Trigonal SnPt3S8 from first principles

SnPt3S8 was derived from SnS2 (P-3m1) by replacing 75% of the Sn by Pt in an ordered pattern.

How was it computed?
The geometry is from PBE+D3(BJ) (GPAW, 550 eV cutoff) under symmetry constraints. Single-point runs followed with the hybrid HSE06 (VASP). Values from the machine-learned potential PET-OMat-S+D3(BJ) follow a separate relaxation.

Computing times, on virtual CPUs of a shared server
Method | k-points | One run
PBE+D3(BJ) (GPAW) | 5×4×4 | 3 min on 2 CPUs
HSE06 (VASP) | 3×2×2 | not given
PET-OMat-S+D3(BJ) | n/a | under 1 s on 1 CPU
One run is the wall time to compute the 12-atom cell from scratch, at fixed geometry with those k-points, plus any analysis of its bands, orbitals and charges, which differs between methods.

Spin-orbit coupling is left out of the properties listed below, though the crystal holds Pt. The formation energy's elemental references include the S8 molecule.

What does the calculation predict?
Method | Band gap (eV) | Formation energy (eV/atom) | Volume per atom (Å³) | Bulk modulus (GPa)
PBE+D3(BJ) | 0.27 | −0.492 | 18.59 | n/a
HSE06 | 0.84 | n/a | n/a | n/a
PET-OMat-S+D3(BJ) | n/a | −0.504 | 18.64 | 58

The PBE+D3(BJ) gap is so narrow that the bands may be crossed or inverted.

What is known of its stability?
At 0 K, PET-OMat-S+D3(BJ) finds no imaginary vibration in a supercell of 24 atoms.

Where are the atoms?
The crystal is trigonal (P-3m1). Its primitive cell in POSCAR format:
SnPt3S8
1.0
0 0 4.9544
7.211 0 0
-3.6055 6.2449 0
S Pt Sn
8 3 1
Direct
0.2442 0.1667 0.3333
0.2614 0.1467 0.8234
0.2614 0.6766 0.3533
0.2614 0.6766 0.8234
0.7386 0.3234 0.1766
0.7386 0.3234 0.6467
0.7386 0.8533 0.1766
0.7558 0.8333 0.6667
0 0 0
0 0 0.5
0 0.5 0.5
0 0.5 0

Sn has 6 S at 2.56 Å; Pt has 6 S at 2.40 to 2.41 Å.